Relaxed structures: HfPtPd2

In HfPtPd2, every Hf atom was replaced by Ti or Zr. Each began in the structure of HfPtPd2, and the atoms and the lattice relaxed within its symmetry.

HfPtPd2 (P4/mmm), relaxed in vdW-DF2 (VASP):
{"group": "P4/mmm", "cell": {"a": 4.096, "c": 4.194}, "sites": [["Hf", "1a", 0, 0, 0], ["Pd", "2e", 0, 0.5, 0.5], ["Pt", "1c", 0.5, 0.5, 0]]}

HfPtPd2 (P4/mmm), relaxed in r2SCAN+rVV10 (VASP):
{"group": "P4/mmm", "cell": {"a": 3.957, "c": 4.014}, "sites": [["Hf", "1a", 0, 0, 0], ["Pd", "2e", 0, 0.5, 0.5], ["Pt", "1c", 0.5, 0.5, 0]]}

TiPtPd2 (P4/mmm), relaxed in vdW-DF2 (VASP):
{"group": "P4/mmm", "cell": {"a": 4.007, "c": 4.114}, "sites": [["Pd", "2e", 0, 0.5, 0.5], ["Pt", "1c", 0.5, 0.5, 0], ["Ti", "1a", 0, 0, 0]]}

TiPtPd2 (P4/mmm), relaxed in LDA (GPAW):
{"group": "P4/mmm", "cell": {"a": 3.825, "c": 3.885}, "sites": [["Pd", "2e", 0, 0.5, 0.5], ["Pt", "1c", 0.5, 0.5, 0], ["Ti", "1a", 0, 0, 0]]}

TiPtPd2 (P4/mmm), relaxed in r2SCAN+rVV10 (VASP):
{"group": "P4/mmm", "cell": {"a": 3.868, "c": 3.948}, "sites": [["Pd", "2e", 0, 0.5, 0.5], ["Pt", "1c", 0.5, 0.5, 0], ["Ti", "1a", 0, 0, 0]]}

ZrPtPd2 (P4/mmm), relaxed in vdW-DF2 (VASP):
{"group": "P4/mmm", "cell": {"a": 4.118, "c": 4.21}, "sites": [["Pd", "2e", 0, 0.5, 0.5], ["Pt", "1c", 0.5, 0.5, 0], ["Zr", "1a", 0, 0, 0]]}

ZrPtPd2 (P4/mmm), relaxed in LDA (GPAW):
{"group": "P4/mmm", "cell": {"a": 3.929, "c": 3.975}, "sites": [["Pd", "2e", 0, 0.5, 0.5], ["Pt", "1c", 0.5, 0.5, 0], ["Zr", "1a", 0, 0, 0]]}

ZrPtPd2 (P4/mmm), relaxed in r2SCAN+rVV10 (VASP):
{"group": "P4/mmm", "cell": {"a": 3.978, "c": 4.037}, "sites": [["Pd", "2e", 0, 0.5, 0.5], ["Pt", "1c", 0.5, 0.5, 0], ["Zr", "1a", 0, 0, 0]]}

TiPtPd2 (P4/mmm), held on the lattice of HfPtPd2, relaxed in r2SCAN (VASP):
{"group": "P4/mmm", "cell": {"a": 3.966, "c": 4.028}, "sites": [["Pd", "2e", 0, 0.5, 0.5], ["Pt", "1c", 0.5, 0.5, 0], ["Ti", "1a", 0, 0, 0]]}

TiPtPd2 (P4/mmm), held on the lattice of HfPtPd2, relaxed in PBEsol (VASP):
{"group": "P4/mmm", "cell": {"a": 3.943, "c": 3.992}, "sites": [["Pd", "2e", 0, 0.5, 0.5], ["Pt", "1c", 0.5, 0.5, 0], ["Ti", "1a", 0, 0, 0]]}

TiPtPd2 (P4/mmm), held on the lattice of HfPtPd2, relaxed in vdW-DF2 (VASP):
{"group": "P4/mmm", "cell": {"a": 4.096, "c": 4.194}, "sites": [["Pd", "2e", 0, 0.5, 0.5], ["Pt", "1c", 0.5, 0.5, 0], ["Ti", "1a", 0, 0, 0]]}

TiPtPd2 (P4/mmm), held on the lattice of HfPtPd2, relaxed in LDA (GPAW):
{"group": "P4/mmm", "cell": {"a": 3.918, "c": 3.96}, "sites": [["Pd", "2e", 0, 0.5, 0.5], ["Pt", "1c", 0.5, 0.5, 0], ["Ti", "1a", 0, 0, 0]]}

TiPtPd2 (P4/mmm), held on the lattice of HfPtPd2, relaxed in r2SCAN+rVV10 (VASP):
{"group": "P4/mmm", "cell": {"a": 3.958, "c": 4.013}, "sites": [["Pd", "2e", 0, 0.5, 0.5], ["Pt", "1c", 0.5, 0.5, 0], ["Ti", "1a", 0, 0, 0]]}
